Crystal record: V6Cr5Al (Immm)

The starting structure is a calculated one from the Alexandria database (agm006116510).

Structure relaxed by r2SCAN in our DFT code. Also run on that structure: the hybrid HSE06 (our DFT code) and the hybrid HISS (our DFT code). Relaxed separately: PBEsol (our DFT code).

Computing times, on virtual CPUs of a shared AMD EPYC server
Method | k-points | One run
r2SCAN (our DFT code) | 8×8×8 | 97 s on 1 CPU
r2SCAN (VASP) | 8×8×8 | not given
PBEsol (our DFT code) | 8×8×8 | 95 s on 1 CPU
r2SCAN (our DFT code, second run) | 8×8×8 | 85 s on 1 CPU
HISS (our DFT code) | 8×8×8 | 55 s on 16 CPUs
HSE06 (our DFT code) | 8×8×8 | 95 s on 16 CPUs
One run is the wall time to compute the 12-atom cell from scratch, at fixed geometry with those k-points, plus any analysis of its bands, orbitals and charges, which differs between methods.

The properties listed below are for a state with no moment on Cr. HSE06 tends to make a metal's bands too wide and its moments too large, so a GGA is often nearer to measurement. HISS tends to make a metal's bands too wide and its moments too large, so a GGA is often nearer to measurement. HISS is a doubly range-separated hybrid on PBE, with exact exchange only at middle range. The density of states is a broadened average over interpolated bands, and can be 20% or more from the value at the Fermi level itself.

The crystal is orthorhombic (Immm). Its primitive cell in POSCAR format:
V6Cr5Al
1.0
-4.106 0 0
0 5.8524 0
2.053 -2.9262 -6.2187
Al V Cr
1 6 5
Direct
0.5 0.5 0
0 0.2344 0
0 0.7656 0
0.6707 0.9266 0.3414
0.3293 0.0734 0.6586
0.6707 0.4148 0.3414
0.3293 0.5852 0.6586
0.5 0 0
0.8312 0.8312 0.6624
0.1688 0.1688 0.3376
0.1602 0.6602 0.3204
0.8398 0.3398 0.6796

At 0 K, PBEsol finds no imaginary vibration at the zone centre.

Formation energy (eV/atom): r2SCAN gives −0.010, PBEsol gives −0.097
Volume per atom (Å³): r2SCAN gives 12.45, PBEsol gives 12.22
Bulk modulus (GPa): PBEsol gives 222
Density of states within 0.4 eV of E_F (states/eV per atom): r2SCAN gives 0.89, HSE06 gives 0.66, PBEsol gives 0.91, HISS gives 0.63
Shear modulus (GPa): PBEsol gives 69
Debye temperature from elasticity (K): PBEsol gives 466
Highest phonon at Γ (cm⁻¹): PBEsol gives 402

It has no band gap in r2SCAN, and the states at the Fermi level are mainly Cr d and V d. It has none in HISS or HSE06 either. The machine-learned potential SevenNet-0 has no result, as it relaxes the parent to another structure.